Relaxed structures: LiSbTe2

A uniaxial stress strained LiSbTe2 along [0001]. Positive strain is tensile. Indices refer to the conventional cell of the ordered crystal (P-3m1). The atoms and the rest of the lattice relaxed, so that the only stress is the imposed one.

LiSbTe2 (P-3m1), -1% uniaxial strain along [0001], relaxed in PBEsol (VASP):
{"group": "P-3m1", "cell": {"a": 4.275, "c": 6.899}, "sites": [["Li", "1a", 0, 0, 0], ["Sb", "1b", 0, 0, 0.5], ["Te", "2d", "1/3", "2/3", 0.7641]]}

LiSbTe2 (P-3m1), -2% uniaxial strain along [0001], relaxed in PBEsol (VASP):
{"group": "P-3m1", "cell": {"a": 4.285, "c": 6.83}, "sites": [["Li", "1a", 0, 0, 0], ["Sb", "1b", 0, 0, 0.5], ["Te", "2d", "1/3", "2/3", 0.7656]]}

LiSbTe2 (P-3m1), -3% uniaxial strain along [0001], relaxed in PBEsol (VASP):
{"group": "P-3m1", "cell": {"a": 4.297, "c": 6.76}, "sites": [["Li", "1a", 0, 0, 0], ["Sb", "1b", 0, 0, 0.5], ["Te", "2d", "1/3", "2/3", 0.7672]]}

LiSbTe2 (P-3m1), -3% uniaxial strain along [0001], other dimensions held, relaxed in PBEsol (VASP):
{"group": "P-3m1", "cell": {"a": 4.265, "c": 6.76}, "sites": [["Li", "1a", 0, 0, 0], ["Sb", "1b", 0, 0, 0.5], ["Te", "2d", "1/3", "2/3", 0.7684]]}
